Relaxed structures: BaI2

Films of BaI2 with (010) faces were cut to different thicknesses. Each has the bulk's composition, and bare surfaces. The in-plane lattice was held at the bulk's, and all atoms relaxed.

The (010) surface of BaI2 (Pnma), 5.4 Å film, relaxed in PBE (GPAW):
12
Lattice="10.868 0 0 0 8.9904 0 0 0 15.7215" pbc="T T F"
I 1.358 0.791 6.152
I 6.793 0.79 6.152
I 4.076 5.286 6.152
I 9.509 5.286 6.152
Ba 4.075 2.248 7.861
Ba 9.509 2.248 7.861
Ba 1.359 6.743 7.861
Ba 6.793 6.743 7.861
I 1.359 3.705 9.57
I 6.792 3.705 9.57
I 4.075 8.2 9.57
I 9.51 8.2 9.57

The (010) surface of BaI2 (Pnma), 8.2 Å film, relaxed in PBE (GPAW):
18
Lattice="10.868 0 0 0 8.9904 0 0 0 18.4431" pbc="T T F"
I 7.082 0.488 5.119
I 9.22 4.984 5.119
I 1.806 0.735 6.822
Ba 9.501 2.102 6.775
I 3.628 5.23 6.822
Ba 6.801 6.597 6.775
Ba 3.566 2.687 9.222
I 7.091 3.735 9.222
I 0.291 4.039 9.222
Ba 1.868 7.182 9.222
I 9.211 8.231 9.222
I 5.143 8.534 9.222
I 1.806 0.735 11.621
I 3.628 5.23 11.621
Ba 9.501 2.102 11.668
Ba 6.801 6.597 11.668
I 7.082 0.488 13.324
I 9.22 4.984 13.324

The (010) surface of BaI2 (Pnma), 10.9 Å film, relaxed in PBE (GPAW):
24
Lattice="10.868 0 0 0 8.9904 0 0 0 21.1646" pbc="T T F"
I 1.355 0.366 4.961
I 6.796 0.362 4.966
I 4.079 4.861 4.961
I 9.506 4.857 4.966
Ba 4.076 1.821 6.666
Ba 9.509 1.821 6.677
Ba 1.358 6.316 6.666
Ba 6.793 6.316 6.677
I 1.362 3.282 8.379
I 6.789 3.278 8.384
I 4.072 7.778 8.379
I 9.513 7.773 8.384
I 1.355 1.217 12.781
I 6.796 1.213 12.785
I 4.079 5.712 12.781
I 9.506 5.708 12.785
Ba 4.075 2.674 14.488
Ba 9.51 2.674 14.499
Ba 1.359 7.17 14.488
Ba 6.792 7.169 14.499
I 1.362 4.134 16.199
I 6.789 4.129 16.203
I 4.072 8.629 16.199
I 9.513 8.625 16.203
